Relaxed structures: YTaO4

In YTaO4, one Ta atom in 4 was replaced by Mo, Ru or Sn. All runs used one cell of 24 atoms, in which the atoms and the lattice relaxed.

Mo substituting for Ta in YTaO4 (P2/c), 1 in 4, spin-polarized, relaxed in r2SCAN:
24
Lattice="4.5191 0 5.2695 -5.1111 5.4474 -0.003 -5.1111 -5.4474 -0.003" pbc="T T T"
O -6.472 -3.066 0.061
O -6.48 2.387 0.055
O -8.991 0.45 0.513
O -3.888 0.455 0.529
Ta -2.716 -3.785 1.321
Y -5.259 -1.294 1.314
Y -0.148 -1.273 1.317
Ta -2.691 1.662 1.309
O -1.528 0.45 2.114
O -6.63 0.455 2.098
O -4.046 -3.066 2.566
O -4.039 2.387 2.572
O -1.675 -2.378 2.718
O -1.672 3.06 2.684
O -4.211 -0.481 3.186
O 0.933 -0.45 3.154
Mo -3 -1.633 3.948
Y -0.425 1.291 3.945
Ta -3 3.788 3.948
Y -5.574 1.291 3.951
O -1.788 -0.481 4.711
O 3.29 -0.45 4.749
O 0.784 -2.387 5.216
O 0.787 3.07 5.182

Mo substituting for Ta in YTaO4 (P2/c), 1 in 4, spin-polarized, relaxed in PBEsol:
24
Lattice="4.4906 0 5.2296 -5.095 5.413 0.0107 -5.095 -5.413 0.0107" pbc="T T T"
O -6.451 -3.038 0.07
O -6.454 2.379 0.072
O -8.974 0.437 0.538
O -3.887 0.438 0.539
Ta -2.71 -3.758 1.324
Y -5.246 -1.287 1.321
Y -0.151 -1.267 1.31
Ta -2.687 1.655 1.307
O -6.605 0.438 2.103
O -1.518 0.437 2.103
O -4.041 -3.038 2.571
O -4.038 2.379 2.569
O -1.673 -2.37 2.707
O -1.668 3.033 2.674
O 0.914 -0.435 3.137
O -4.21 -0.469 3.185
Mo -3.001 -1.627 3.936
Y -5.568 1.286 3.946
Y -0.434 1.286 3.925
Ta -3.001 3.76 3.936
O -1.792 -0.469 4.686
O 3.274 -0.435 4.713
O 0.761 -2.38 5.187
O 0.767 3.043 5.153

Ru substituting for Ta in YTaO4 (P2/c), 1 in 4, spin-polarized, relaxed in r2SCAN:
24
Lattice="4.473 0 5.2381 -5.103 5.4732 0.0346 -5.103 -5.4732 0.0346" pbc="T T T"
O -6.473 2.371 0.051
O -3.723 3.155 0.061
O -9.007 0.513 0.629
O -3.932 0.485 0.562
Y -0.157 -1.235 1.318
Ta -2.738 1.705 1.321
Ta -2.68 -3.768 1.35
Y -5.26 -1.291 1.353
O -6.589 0.485 2.144
O -1.514 0.513 2.076
O -1.695 -2.318 2.61
O -4.021 -3.124 2.698
O -4.048 2.371 2.655
O -1.698 3.103 2.653
O -4.149 -0.529 3.194
O 0.889 -0.471 3.179
Y -0.499 1.263 3.938
Ru -3.024 -1.784 3.972
Y -5.549 1.263 4.006
Ta -3.024 3.785 3.972
O -1.899 -0.529 4.75
O 3.269 -0.471 4.696
O -2.027 -3.124 5.245
O 0.753 -2.37 5.256

Ru substituting for Ta in YTaO4 (P2/c), 1 in 4, spin-polarized, relaxed in PBEsol:
24
Lattice="4.4465 0 5.2025 -5.0881 5.4302 0.0475 -5.0881 -5.4302 0.0475" pbc="T T T"
O -6.444 2.367 0.077
O -3.718 3.122 0.059
O -3.93 0.464 0.57
O -8.991 0.494 0.65
Y -0.16 -1.231 1.312
Ta -2.735 1.69 1.322
Ta -2.674 -3.74 1.35
Y -5.248 -1.288 1.36
O -1.506 0.494 2.07
O -6.567 0.464 2.15
O -1.691 -2.308 2.614
O -4.053 2.367 2.643
O -4.021 -3.09 2.69
O -1.694 3.067 2.653
O -4.149 -0.51 3.19
O 0.873 -0.449 3.162
Y -0.508 1.258 3.922
Ru -3.025 -1.772 3.961
Y -5.542 1.258 4.001
Ta -3.025 3.757 3.961
O -1.901 -0.51 4.733
O 3.253 -0.449 4.665
O -2.03 -3.09 5.232
O 0.731 -2.363 5.222

Sn substituting for Ta in YTaO4 (P2/c), 1 in 4, spin-polarized, relaxed in r2SCAN:
24
Lattice="4.5647 0 5.2957 -5.1467 5.4547 -0.0165 -5.1467 -5.4547 -0.0165" pbc="T T T"
O -6.538 2.4 0.021
O -6.534 -3.069 0.061
O -9.051 0.446 0.473
O -3.886 0.429 0.522
Ta -2.711 -3.8 1.293
Y -5.292 -1.298 1.303
Y -0.146 -1.286 1.32
Ta -2.727 1.654 1.33
O -6.698 0.429 2.084
O -1.533 0.446 2.134
O -4.051 -3.069 2.546
O -4.047 2.4 2.586
O -1.629 -2.43 2.658
O -1.676 3.062 2.699
O -4.242 -0.372 3.095
O 0.95 -0.448 3.166
Y -5.596 1.295 3.93
Sn -3.01 -1.698 3.951
Y -0.424 1.295 3.972
Ta -3.01 3.803 3.951
O -1.777 -0.372 4.807
O 3.323 -0.448 4.769
O 0.803 -2.393 5.22
O 0.756 3.025 5.261

Sn substituting for Ta in YTaO4 (P2/c), 1 in 4, spin-polarized, relaxed in PBEsol:
24
Lattice="4.5519 0 5.2789 -5.127 5.4118 -0.0211 -5.127 -5.4118 -0.0211" pbc="T T T"
O -6.501 2.406 0.035
O -6.496 -3.039 0.081
O -9.02 0.415 0.452
O -3.865 0.399 0.499
Ta -2.699 -3.783 1.283
Y -5.271 -1.293 1.293
Y -0.144 -1.286 1.314
Ta -2.716 1.629 1.325
O -6.676 0.399 2.088
O -1.521 0.415 2.135
O -4.046 -3.039 2.506
O -4.04 2.406 2.552
O -1.621 -2.429 2.657
O -1.66 3.016 2.705
O 0.948 -0.423 3.146
O -4.219 -0.333 3.053
Sn -2.995 -1.644 3.933
Y -5.572 1.287 3.909
Ta -2.995 3.78 3.933
Y -0.417 1.287 3.957
O 3.316 -0.423 4.762
O -1.77 -0.333 4.812
O 0.797 -2.396 5.182
O 0.758 2.983 5.229
